Relaxed structures: CaCuOS

In CaCuOS, every S atom was replaced by Se or Te. Each began in the structure of CaCuOS, and the atoms and the lattice relaxed within its symmetry.

CaCuOS (Cmcm), unstable to distortion according to a learned potential, relaxed in WC (SIESTA):
{"group": "Cmcm", "cell": {"a": 3.405, "b": 12.531, "c": 5.572}, "sites": [["Ca", "4c", 0, 0.4145, 0.25], ["Cu", "4c", 0, 0.1152, 0.25], ["O", "4a", 0, 0, 0], ["S", "4c", 0, 0.2747, 0.75]]}

CaCuOSe (Cmcm), unstable to distortion according to a learned potential, relaxed in WC (SIESTA):
{"group": "Cmcm", "cell": {"a": 3.36, "b": 13.521, "c": 5.636}, "sites": [["Ca", "4c", 0, 0.426, 0.25], ["Cu", "4c", 0, 0.1084, 0.25], ["O", "4a", 0, 0, 0], ["Se", "4c", 0, 0.2694, 0.75]]}

CaCuOSe (Cmcm), held on the lattice of CaCuOS, relaxed in PBE (VASP):
{"group": "Cmcm", "cell": {"a": 3.455, "b": 12.637, "c": 5.718}, "sites": [["Ca", "4c", 0, 0.4242, 0.25], ["Cu", "4c", 0, 0.1134, 0.25], ["O", "4a", 0, 0, 0], ["Se", "4c", 0, 0.2675, 0.75]]}
